Monoclinic K3NdV2O8 from first principles

The starting structure is Materials Project mp-16799.

Method
VASP relaxed the atoms and the lattice in PBE+U, with PBE PAW potentials (O, K_sv, V_pv, Nd_3), a 520 eV cutoff, Gaussian smearing of 0.05 eV, U = 3.25 eV on V d and 3×4×2 k-points along the computed cell's own vectors. r2SCAN was run once at that geometry, with no U, from the same starting spins. The spins are collinear and spin–orbit coupling is left out, so no moment has an orbital part. An atom's moment is the part within a sphere round it, so the atoms' moments needn't add up to the cell's.

Computing times, on virtual CPUs of a shared Intel Xeon server
Method | k-points | Work | Runs | Total CPU time
PBE+U (VASP) | 3×4×2 | 1 cell of 28 atoms, relaxed | 4 | 3.2 h
r2SCAN (VASP) | 3×4×2 | 1 cell of 28 atoms, fixed geometry | 1 | 72 min
A total includes any relaxation, mostly from another method's geometry, and further runs for band edges, spin states, other properties or references, whose cells and meshes can differ.

The 4f electrons of Nd are frozen in the core, as in Nd³⁺, so no computed moment includes theirs. By Hund's rules the free ion has 3.27 μB, from spin and orbit together, and a crystal's field can lower that. The PBE+U formation energy is against the pure elements, each relaxed by the same method but with no U on V. It includes the fitted corrections of Wang et al. (2021) that the Materials Project uses: −0.687 eV for each O and −1.700 eV for each V. In a test on known compounds, such values lay typically 0.05 eV per atom from measured enthalpies, and over 0.18 in one case of ten. It doesn't show whether the crystal is stable against other compounds.

Results
Property | Method and value
Net spin moment of the 28-atom cell, without the 4f electrons of Nd | PBE+U gives 0.00 μB, r2SCAN gives 0.03 μB
Formation energy | PBE+U gives −2.711 eV/atom
Volume | PBE+U gives 16.73 Å³ per atom

In PBE+U the state given has no atom with a moment of 0.1 μB or more, and a gap at the computed k-points. Its spins started with sizes of 3 μB on V. The crystal was first relaxed from a start with parallel spins, and two other patterns of signs were then tried at that geometry. Both ended with much the same moments as the first. An order that wasn't tried may lie lower. The relaxation kept the symmetry of the atoms and their starting spins. Any distortions of under 0.02 Å were then averaged out.

Structure
The crystal is monoclinic (P21/m). Its 28-atom cell in POSCAR format:
K3NdV2O8
1.0
7.6836 0 0.0077
0 6.0703 0
-0.1621 0 10.0458
O K V Nd
16 6 4 2
Direct
0.3391 0.4869 0.6693
0.6609 0.9869 0.3307
0.6609 0.5131 0.3307
0.3391 0.0131 0.6693
0.6696 0.75 0.5775
0.3304 0.25 0.4225
0.9616 0.75 0.4082
0.0384 0.25 0.5918
0.7403 0.4862 0.8328
0.2597 0.9862 0.1672
0.2597 0.5138 0.1672
0.7403 0.0138 0.8328
0.4727 0.25 0.9661
0.5273 0.75 0.0339
0.7955 0.25 0.0793
0.2045 0.75 0.9207
0.8584 0.75 0.0823
0.1416 0.25 0.9177
0.3079 0.75 0.4183
0.6921 0.25 0.5817
0.0012 0.75 0.6928
0.9988 0.25 0.3072
0.7396 0.75 0.4123
0.2604 0.25 0.5877
0.3101 0.75 0.0753
0.6899 0.25 0.9247
0.4944 0.25 0.2118
0.5056 0.75 0.7882

Spin moments in μB, without the 4f electrons of Nd, in the same order of atoms:
PBE+U: 0.00 0.00 0.00 0.00 0.00 0.00 0.00 0.00 0.00 0.00 0.00 0.00 0.00 0.00 0.00 0.00 0.00 0.00 0.00 0.00 0.00 0.00 0.00 0.00 0.00 0.00 0.00 0.00
r2SCAN: 0.00 0.00 0.00 0.00 0.00 0.00 0.00 0.00 0.00 0.00 0.00 0.00 0.00 0.00 0.00 0.00 0.00 0.00 0.00 0.00 0.00 0.00 0.00 0.00 0.00 0.00 0.00 0.00